Crystal record: Cd2MnVO6 (Cmcm)

The starting structure is that of Mg2BiVO6 (Cmcm), with V replaced by Mn, Mg replaced by Cd, and Bi replaced by V.

VASP relaxed the atoms and the lattice in PBE+U, with PBE PAW potentials (O, V_pv, Mn_pv, Cd), a 520 eV cutoff, Gaussian smearing of 0.05 eV, U = 3.25 eV on V d, U = 3.9 eV on Mn d and 3×3×4 k-points along the computed cell's own vectors. r2SCAN was run once at that geometry, with no U, from the same starting spins. The spins are collinear and spin–orbit coupling is left out, so no moment has an orbital part. An atom's moment is the part within a sphere round it, so the atoms' moments needn't add up to the cell's. In a test, such moments on V to Ni lay typically 0.2 to 0.4 μB from measured ordered moments. In a test, a search of spin orders like the one below ended with antiparallel spins for three in four known antiferromagnets, and with parallel ones for seven in eight ferromagnets.

Computing times, on virtual CPUs of a shared Intel Xeon server
Method | k-points | Work | Runs | Total CPU time
PBE+U (VASP) | 3×3×4 | 1 cell of 20 atoms, relaxed | 15 | 5.7 h
r2SCAN (VASP) | 3×3×4 | 1 cell of 20 atoms, fixed geometry | 1 | 69 min
A total includes any relaxation, mostly from another method's geometry, and further runs for band edges, spin states, other properties or references, whose cells and meshes can differ.

A machine-learned potential finds that the relaxed structure, once disturbed, distorts and gains about 107 meV per atom or more. The atoms moved far, or the cell changed much in shape, as it relaxed. So its bonds may not be those of the starting structure. The PBE+U formation energy is against the pure elements, each relaxed by the same method but with no U on V or Mn. It includes the fitted corrections of Wang et al. (2021) that the Materials Project uses: −0.687 eV for each O, −1.700 eV for each V and −1.668 eV for each Mn. In a test on known compounds, such values lay typically 0.05 eV per atom from measured enthalpies, and over 0.18 in one case of ten. It doesn't show whether the crystal is stable against other compounds.

The crystal is orthorhombic (Cmcm). Its 20-atom cell in JSON:
{"lattice_angstrom": [[4.4021, -6.5536, 0.0], [4.4021, 6.5536, 0.0], [0.0, 0.0, 5.577]], "species": ["O", "O", "O", "O", "O", "O", "O", "O", "O", "O", "O", "O", "V", "V", "Mn", "Mn", "Cd", "Cd", "Cd", "Cd"], "fractional": [[0.3956, 0.9242, 0.25], [0.6044, 0.0758, 0.75], [0.9242, 0.3956, 0.75], [0.0758, 0.6044, 0.25], [0.6133, 0.3867, 0.503], [0.3867, 0.6133, 0.003], [0.3867, 0.6133, 0.497], [0.6133, 0.3867, 0.997], [0.1458, 0.1458, 0.0], [0.8542, 0.8542, 0.5], [0.1458, 0.1458, 0.5], [0.8542, 0.8542, 0.0], [0.0405, 0.9595, 0.75], [0.9595, 0.0405, 0.25], [0.305, 0.695, 0.25], [0.695, 0.305, 0.75], [0.404, 0.2052, 0.25], [0.596, 0.7948, 0.75], [0.7948, 0.596, 0.25], [0.2052, 0.404, 0.75]]}

Spin moments in μB, in the same order of atoms:
PBE+U: 0.02 −0.02 −0.02 0.02 0.00 0.00 0.00 0.00 0.00 0.00 0.00 0.00 1.85 −1.85 1.88 −1.88 −0.01 0.01 −0.01 0.01
r2SCAN: 0.07 −0.07 −0.07 0.07 −0.03 0.03 0.03 −0.03 0.00 0.00 0.00 0.00 1.76 −1.76 1.67 −1.67 −0.01 0.01 −0.01 0.01

Property | Method and value
Net spin moment of the 20-atom cell | PBE+U gives 0.00 μB, r2SCAN gives 0.00 μB
Formation energy | PBE+U gives −1.495 eV/atom
Volume | PBE+U gives 16.09 Å³ per atom

In PBE+U the state given has antiparallel spins that cancel, and a gap at the computed k-points. Its spins started with sizes of 3 μB on V and 5 μB on Mn. The crystal was first relaxed from a start with parallel spins, and two other patterns of signs were then tried at that geometry. The lower lay 63 meV per atom of Mn or V below the first state, so it was relaxed in its turn and is the one given. The first had parallel spins, with a net moment of 8.00 μB for this cell. An order that wasn't tried may lie lower. The relaxation kept the symmetry of the atoms and their starting spins. Any distortions of under 0.02 Å were then averaged out.